Tetragonal Sc2AlN3 from first principles

Sc2AlN3 was derived from Ga2AlN3 (I-4m2; itself made from GaN by substitution) by replacing Ga by Sc.

How was it computed?
The geometry is from PBE (VASP, 520 eV cutoff) under symmetry constraints. Single-point runs followed with G0W0@PBE (VASP) and r2SCAN (VASP). Values from the machine-learned potential MACE-MPA-0 follow a separate relaxation.

Computing times, on virtual CPUs of a shared server
Method | k-points | One run
PBE (VASP) | 8×8×8 | 68 s on 1 CPU
r2SCAN (VASP) | 8×8×8 | 3.9 min on 1 CPU
PBEsol0 (VASP) | 4×4×4 | 3.8 min on 4 CPUs
G0W0@PBE (VASP) | 4×4×4 | 12 min on 16 CPUs
MACE-MPA-0 | n/a | under 1 s on 1 CPU
One run is the wall time to compute the 6-atom cell from scratch, at fixed geometry with those k-points, plus any analysis of its bands, orbitals and charges, which differs between methods.

The G0W0@PBE gap is rough, as its k-mesh is coarse.

Where are the atoms?
{"space_group": "I-4m2 (No. 119)", "abc_angstrom": [3.339, 3.339, 14.264], "angles": [90, 90, 90], "sites": [["N", "4f", 0.5, 0, 0.0716], ["N", "2c", 0, 0.5, 0.25], ["Al", "2a", 0, 0, 0], ["Sc", "4e", 0, 0, 0.3392]]}

Sc has 4 N at 2.10 Å; Al has 4 N at 1.96 Å.

What does the calculation predict?
Band gap (eV): PBE gives 2.09, G0W0@PBE gives 3.17, r2SCAN gives 2.49
Formation energy (eV/atom): PBE gives −1.462, MACE-MPA-0 gives −1.523
Volume per atom (Å³): PBE gives 13.25, MACE-MPA-0 gives 13.06
Mean static permittivity: PBE gives 12.1
Bulk modulus (GPa): PBE gives 153, MACE-MPA-0 gives 156
Harmonic-mean electron mass (m_e): PBE gives 0.669, r2SCAN gives 0.686
Harmonic-mean hole mass (m_e): r2SCAN gives 5.00
Mean electronic permittivity: PBE gives 6.21
Shear modulus (GPa): PBE gives 55, MACE-MPA-0 gives 55

In PBE the gap is indirect; the valence edge is mainly N p. The hybrid PBEsol0 in the program VASP disagrees on the band gap, giving 3.97 eV.

What is known of its stability?
At 0 K, PBE finds no imaginary vibration at the zone centre.